Relaxed structures: In5GaAl2N8

The amount of Ge in In5GaAl2N8 was varied, by putting it in place of one In atom (site 4 of 5) in cells of 32 and 16 atoms. In each cell the atoms and the lattice relaxed.

Ge substituting for In (site 4 of 5) in In5GaAl2N8 (Cm), 10% Ge, relaxed in r2SCAN (VASP):
32
Lattice="0.9893 -6.6428 0 1.9576 -3.1039 5.6565 -11.4627 -0.0067 0.0168" pbc="T T T"
Ga -7.808 -4.559 0.242
Ga -8.308 -1.232 0.202
Al -4.821 -5.762 0.479
Al -5.303 -2.533 0.477
N 0.338 -5.029 0.934
N -0.171 -1.737 0.937
N -7.882 -6.277 1.211
N -8.364 -2.928 1.208
In -1.68 -5.32 1.602
In -2.182 -2.043 1.605
In -9.944 -6.576 1.856
In -10.41 -3.24 1.862
N -4.85 -5.666 2.457
N -5.293 -2.629 2.455
N -1.729 -7.045 2.785
N -2.48 -3.766 2.852
In -6.906 -6.107 3.113
In -7.381 -2.807 3.111
In -3.742 -7.343 3.349
Ge -4.274 -4.031 3.304
N 1.56 -6.562 4.045
N 1.019 -3.241 4.056
N -7.061 -7.844 4.358
N -7.597 -4.52 4.362
In -0.571 -6.877 4.529
In -1.141 -3.564 4.521
Al -8.923 -8.116 4.746
Al -9.436 -4.799 4.75
N -4.406 -4.049 5.321
N -3.922 -7.374 5.512
N -1.077 -8.643 5.632
N -1.572 -5.332 5.628

Ge substituting for In (site 4 of 5) in In5GaAl2N8 (Cm), 10% Ge, relaxed in PBEsol (VASP):
32
Lattice="0.9878 -6.633 0 1.9546 -3.0993 5.643 -11.4444 -0.0066 0.0166" pbc="T T T"
Ga -7.797 -4.553 0.241
Ga -8.297 -1.23 0.202
Al -4.816 -5.758 0.477
Al -5.299 -2.525 0.475
N 0.338 -5.021 0.939
N -0.171 -1.734 0.942
N -7.869 -6.268 1.207
N -8.349 -2.924 1.204
In -1.675 -5.312 1.599
In -2.176 -2.04 1.603
In -9.927 -6.565 1.854
In -10.391 -3.234 1.859
N -4.842 -5.659 2.456
N -5.284 -2.625 2.454
N -1.728 -7.035 2.779
N -2.472 -3.76 2.846
In -6.893 -6.098 3.104
In -7.367 -2.802 3.102
In -3.737 -7.332 3.341
Ge -4.267 -4.025 3.3
N 1.551 -6.553 4.032
N 1.011 -3.237 4.043
N -7.046 -7.832 4.346
N -7.581 -4.513 4.35
In -0.569 -6.867 4.517
In -1.133 -3.558 4.509
Al -8.911 -8.105 4.731
Al -9.425 -4.792 4.736
N -4.403 -4.044 5.307
N -3.922 -7.364 5.496
N -1.068 -8.631 5.617
N -1.563 -5.322 5.612

Ge substituting for In (site 4 of 5) in In5GaAl2N8 (Cm), 20% Ge, relaxed in r2SCAN (VASP):
16
Lattice="0.4956 -3.3306 0 -1.4625 -0.2176 -5.5991 10.9331 3.3291 -0.0085" pbc="T T T"
Ga 1.7 -1.449 -5.41
Al 4.193 0.624 -5.176
N 9.291 1.383 -4.651
N 1.171 0.174 -4.431
In 7.277 1.083 -3.985
In -0.897 -0.133 -3.778
N 4.229 0.629 -3.135
N 7.01 -0.659 -2.781
In 2.129 0.317 -2.518
Ge 5.212 -0.927 -2.342
N 10.516 -0.137 -1.588
N 1.909 -1.418 -1.293
In 8.375 -0.456 -1.139
Al 0.065 -1.693 -0.906
N 5.105 -0.943 -0.34
N 7.429 1.105 -0.04

Ge substituting for In (site 4 of 5) in In5GaAl2N8 (Cm), 20% Ge, relaxed in PBEsol (VASP):
16
Lattice="0.4947 -3.3244 0 -1.461 -0.2174 -5.5887 10.9148 3.3232 -0.0065" pbc="T T T"
Ga 1.695 -1.447 -5.401
Al 4.178 0.622 -5.163
N 9.276 1.38 -4.634
N 1.17 0.174 -4.425
In 7.268 1.081 -3.976
In -0.894 -0.133 -3.77
N 4.222 0.628 -3.122
N 7.002 -0.657 -2.774
In 2.124 0.316 -2.516
Ge 5.203 -0.925 -2.334
N 10.492 -0.138 -1.587
N 1.91 -1.415 -1.292
In 8.363 -0.455 -1.134
Al 0.06 -1.69 -0.907
N 5.091 -0.941 -0.344
N 7.421 1.104 -0.038
